Crystal record: Ti3VNi4 (P4/mmm)

Ti3VNi4 was derived from Ti3VFe4 (P4/mmm) by replacing Fe by Ni.

How was it computed?
Structure relaxed by PBEsol in the program GPAW. Relaxed separately: the machine-learned potential MACE-MPA-0.

Computing times, on virtual CPUs of a shared Intel Xeon server
Method | k-points | One run
PBEsol (GPAW) | 14×14×4 | 4.7 min on 8 CPUs
r2SCAN (VASP) | 14×14×4 | not given
MACE-MPA-0 | n/a | under 1 s on 1 CPU
One run is the wall time to compute the 8-atom cell from scratch, at fixed geometry with those k-points, plus any analysis of its bands, orbitals and charges, which differs between methods.

A machine-learned potential finds that this structure, once disturbed, distorts and gains at least 58 meV per atom. The properties listed below are for a state with no moment on Ni. The density of states is a broadened average over interpolated bands, and can be 20% or more from the value at the Fermi level itself.

Where are the atoms?
The crystal is tetragonal (P4/mmm). Its primitive cell in fractional coordinates:
a, b, c = 3.113, 3.113, 10.518 Å; α, β, γ = 90°, 90°, 90°
Ti 0 0 0
Ti 0 0 0.2608
Ti 0 0 0.7392
V 0 0 0.5
Ni 0.5 0.5 0.1268
Ni 0.5 0.5 0.8732
Ni 0.5 0.5 0.3817
Ni 0.5 0.5 0.6183

What does the calculation predict?
Property | Method and value
Formation energy (eV/atom) | PBEsol gives −0.276, MACE-MPA-0 gives −0.252
Volume per atom (Å³) | PBEsol gives 12.74, MACE-MPA-0 gives 13.28
Density of states at E_F (states/eV per atom) | PBEsol gives 1.35

It has no band gap in PBEsol, and the states at the Fermi level are mainly Ni d, Ti d and V d.

What is known of its stability?
At 0 K, MACE-MPA-0 finds it unstable against strain.